Relaxed structures: Nb3AlC

One point defect at a time was put into Nb3AlC: C vacancy; Nb vacancy (15-fold site); Al-on-Nb antisite (15-fold site). The perfect cell has 30 atoms. Its lattice was held, and the atoms relaxed.

A neutral C vacancy in Nb3AlC (Cmcm), 30-atom cell, relaxed in r2SCAN:
{"group": "C2/m", "cell": {"a": 10.88, "b": 9.736, "c": 8.523, "beta": 90.0}, "sites": [["Al", "4i", 0.2481, 0.5, 0.2479], ["Al", "8j", 0.2425, 0.1624, 0.2519], ["C", "2c", 0, 0, 0.5], ["C", "4g", 0, 0.3341, 0], ["C", "4h", 0, 0.3319, 0.5], ["Nb", "4i", 0.0337, 0, 0.2319], ["Nb", "4i", 0.1297, 0.5, 0.5458], ["Nb", "4i", 0.1309, 0.5, 0.9502], ["Nb", "8j", 0.0472, 0.3331, 0.2492], ["Nb", "8j", 0.1314, 0.1657, 0.5443], ["Nb", "8j", 0.1359, 0.1744, 0.9515]]}

A neutral C vacancy in Nb3AlC (Cmcm), 30-atom cell, relaxed in PBEsol:
{"group": "C2/m", "cell": {"a": 10.806, "b": 9.67, "c": 8.486, "beta": 90.0}, "sites": [["Al", "4i", 0.2485, 0.5, 0.248], ["Al", "8j", 0.2433, 0.1627, 0.2516], ["C", "2c", 0, 0, 0.5], ["C", "4g", 0, 0.3338, 0], ["C", "4h", 0, 0.3319, 0.5], ["Nb", "4i", 0.0336, 0, 0.2352], ["Nb", "4i", 0.1292, 0.5, 0.5448], ["Nb", "4i", 0.1304, 0.5, 0.9519], ["Nb", "8j", 0.0462, 0.3331, 0.2492], ["Nb", "8j", 0.1312, 0.166, 0.5433], ["Nb", "8j", 0.135, 0.1737, 0.9526]]}

A neutral Nb vacancy (15-fold site) in Nb3AlC (Cmcm), 30-atom cell, relaxed in r2SCAN:
29
Lattice="4.8681 5.4401 0 -4.8681 5.4401 0 0 0 8.5225" pbc="T T T"
C -1.532 5.445 0.032
C 1.623 5.431 0.002
C 4.778 5.445 0.032
Nb 0.003 4.018 0.399
Nb 3.242 4.018 0.399
Al -1.799 2.785 2.012
Al 0.176 8.225 2.012
Nb 0.003 0.517 2.11
Al 1.623 2.664 2.125
Nb 1.623 5.925 2.14
Nb -1.626 5.957 2.11
Nb -0.032 3.995 3.849
Nb 3.278 3.995 3.849
Nb -3.245 4.02 3.972
C 0.001 0.011 4.296
C 1.623 5.422 4.261
C -1.623 5.451 4.296
Nb 0.008 6.881 4.638
Nb 3.238 6.881 4.638
Nb -3.245 6.887 4.656
Al 0.004 2.747 6.424
Nb -1.615 4.932 6.438
Nb 1.623 4.91 6.37
Al -1.627 8.187 6.424
Al 1.623 8.213 6.412
Nb -0.007 10.372 6.438
Nb -3.245 6.709 8.142
Nb 0.033 6.851 8.095
Nb 3.213 6.851 8.095

A neutral Nb vacancy (15-fold site) in Nb3AlC (Cmcm), 30-atom cell, relaxed in PBEsol:
29
Lattice="4.8349 5.4032 0 -4.8349 5.4032 0 0 0 8.4861" pbc="T T T"
C -1.542 5.384 0.037
C 1.612 5.389 0.001
C 4.766 5.384 0.037
Nb 0.009 3.987 0.387
Nb 3.214 3.987 0.387
Al -1.788 2.781 1.998
Al 0.176 8.184 1.998
Nb -0.006 0.51 2.101
Al 1.612 2.65 2.121
Nb -1.606 5.914 2.101
Nb 1.612 5.88 2.127
Nb -0.029 3.979 3.844
Nb 3.252 3.979 3.844
Nb -3.223 4 3.966
C 1.612 5.388 4.24
C -0.002 0.016 4.272
C -1.61 5.419 4.272
Nb -3.223 6.833 4.63
Nb 0.011 6.834 4.607
Nb 3.212 6.834 4.607
Nb 1.612 4.89 6.343
Al 0.005 2.72 6.394
Nb -1.596 4.914 6.405
Al -1.616 8.123 6.394
Al 1.612 8.158 6.397
Nb -0.016 10.317 6.405
Nb -3.223 6.661 8.118
Nb 0.027 6.793 8.07
Nb 3.197 6.793 8.07

A neutral Al-on-Nb antisite (15-fold site) in Nb3AlC (Cmcm), 30-atom cell, relaxed in r2SCAN:
30
Lattice="4.8681 5.4401 0 -4.8681 5.4401 0 0 0 8.5225" pbc="T T T"
C 1.623 5.43 0.008
C -1.582 5.466 0.02
C 4.828 5.466 0.02
Al -3.245 4.075 0.273
Nb -0.033 4.011 0.405
Nb 3.279 4.011 0.405
Nb 0.003 0.524 2.133
Al -1.718 2.686 2.096
Al 1.623 2.676 2.122
Nb -1.626 5.964 2.133
Al 0.095 8.126 2.096
Nb 1.623 5.875 2.151
Nb -0.024 3.982 3.85
Nb 3.27 3.982 3.85
Nb -3.245 4.024 3.929
C 0.001 0.005 4.279
C -1.624 5.445 4.279
C 1.623 5.409 4.28
Nb 0.007 6.861 4.649
Nb 3.238 6.861 4.649
Nb -3.245 6.89 4.679
Al -0.028 2.764 6.403
Nb 1.623 4.889 6.396
Nb -1.627 4.953 6.406
Al -1.595 8.204 6.403
Al 1.623 8.201 6.366
Nb 0.004 10.394 6.406
Nb -3.245 6.837 8.107
Nb 0.022 6.875 8.129
Nb 3.223 6.875 8.129

A neutral Al-on-Nb antisite (15-fold site) in Nb3AlC (Cmcm), 30-atom cell, relaxed in PBEsol:
30
Lattice="4.8349 5.4032 0 -4.8349 5.4032 0 0 0 8.4861" pbc="T T T"
C -1.577 5.425 0.018
C 1.612 5.394 0.009
C 4.8 5.425 0.018
Al -3.223 4.044 0.263
Nb -0.028 3.991 0.394
Nb 3.251 3.991 0.394
Nb 0.002 0.51 2.124
Al -1.696 2.674 2.09
Al 1.612 2.663 2.116
Nb 1.612 5.834 2.141
Nb -1.614 5.913 2.124
Al 0.085 8.077 2.09
Nb -0.022 3.965 3.846
Nb 3.245 3.965 3.846
Nb -3.223 4.003 3.919
C 0 0.005 4.258
C -1.612 5.408 4.258
C 1.612 5.372 4.261
Nb 0.007 6.808 4.619
Nb 3.217 6.808 4.619
Nb -3.223 6.832 4.651
Al 1.612 8.137 6.336
Al -0.026 2.739 6.375
Nb -1.612 4.931 6.377
Nb 1.612 4.871 6.37
Al -1.586 8.142 6.375
Nb 0 10.334 6.377
Nb -3.223 6.788 8.086
Nb 0.021 6.822 8.103
Nb 3.203 6.822 8.103
